Crystal record: Y2MnAsO7 (Imma)

The starting structure is that of Dy2MnSbO7 (Imma), with Sb replaced by As, and Dy replaced by Y.

Method
VASP relaxed the atoms and the lattice in PBE+U, with PBE PAW potentials (O, Mn_pv, As, Y_sv), a 520 eV cutoff, Gaussian smearing of 0.05 eV, U = 3.9 eV on Mn d and 4×4×4 k-points along the computed cell's own vectors. r2SCAN was run once at that geometry, with no U, from the same starting spins. The spins are collinear and spin–orbit coupling is left out, so no moment has an orbital part. An atom's moment is the part within a sphere round it, so the atoms' moments needn't add up to the cell's. In a test, such moments on V to Ni lay typically 0.2 to 0.4 μB from measured ordered moments. In a test, a search of spin orders like the one below ended with antiparallel spins for three in four known antiferromagnets, and with parallel ones for seven in eight ferromagnets.

Computing times, on virtual CPUs of a shared server
Method | k-points | Work | Runs | Total CPU time
PBE+U (VASP) | 4×4×4 | 1 cell of 22 atoms, relaxed | 3 | 54 min
r2SCAN (VASP) | 4×4×4 | 1 cell of 22 atoms, fixed geometry | 1 | 39 min
A total includes any relaxation, mostly from another method's geometry, and further runs for band edges, spin states, other properties or references, whose cells and meshes can differ.

The PBE+U formation energy is against the pure elements, each relaxed by the same method but with no U on Mn. It includes the fitted corrections of Wang et al. (2021) that the Materials Project uses: −0.687 eV for each O and −1.668 eV for each Mn. In a test on known compounds, such values lay typically 0.05 eV per atom from measured enthalpies, and over 0.18 in one case of ten. It doesn't show whether the crystal is stable against other compounds.

Structure
The crystal is orthorhombic, Imma (No. 74), with a = 6.969 Å, b = 7.311 Å, c = 10.120 Å. These and the sites are of the conventional cell, and the computed one has 22 atoms.

Element | Site | Position | Spin moment in PBE+U (μB) | Spin moment in r2SCAN (μB)
O | 4e | 0, 1/4, 0.6230 | 0.00 | 0.00
O | 4e | 0, 3/4, 0.0653 | 0.00 | 0.01
O | 4e | 0, 1/4, 0.3368 | −0.09 | −0.05
O | 16j | 0.1947, 0.0301, 0.1228 | 0.01 | 0.03
Mn | 4c | 1/4, 1/4, 1/4 | 3.90 | 3.77
As | 4a | 0, 0, 0 | 0.02 | 0.02
Y | 4d | 1/4, 1/4, 3/4 | 0.01 | 0.01
Y | 4b | 0, 0, 1/2 | 0.01 | 0.01

Results
Net spin moment of the 22-atom cell: PBE+U gives 8.00 μB, r2SCAN gives 8.00 μB
Formation energy: PBE+U gives −2.896 eV/atom
Volume: PBE+U gives 11.72 Å³ per atom

In PBE+U the state given has parallel spins, and a gap at the computed k-points. Its spins started with sizes of 5 μB on Mn. The crystal was first relaxed from a start with parallel spins, and one other pattern of signs was then tried at that geometry. The first state is the one given. The other had antiparallel spins that cancel, and lay 17 meV per atom of Mn above it. An order that wasn't tried may lie lower. The relaxation kept the symmetry of the atoms and their starting spins. Any distortions of under 0.02 Å were then averaged out.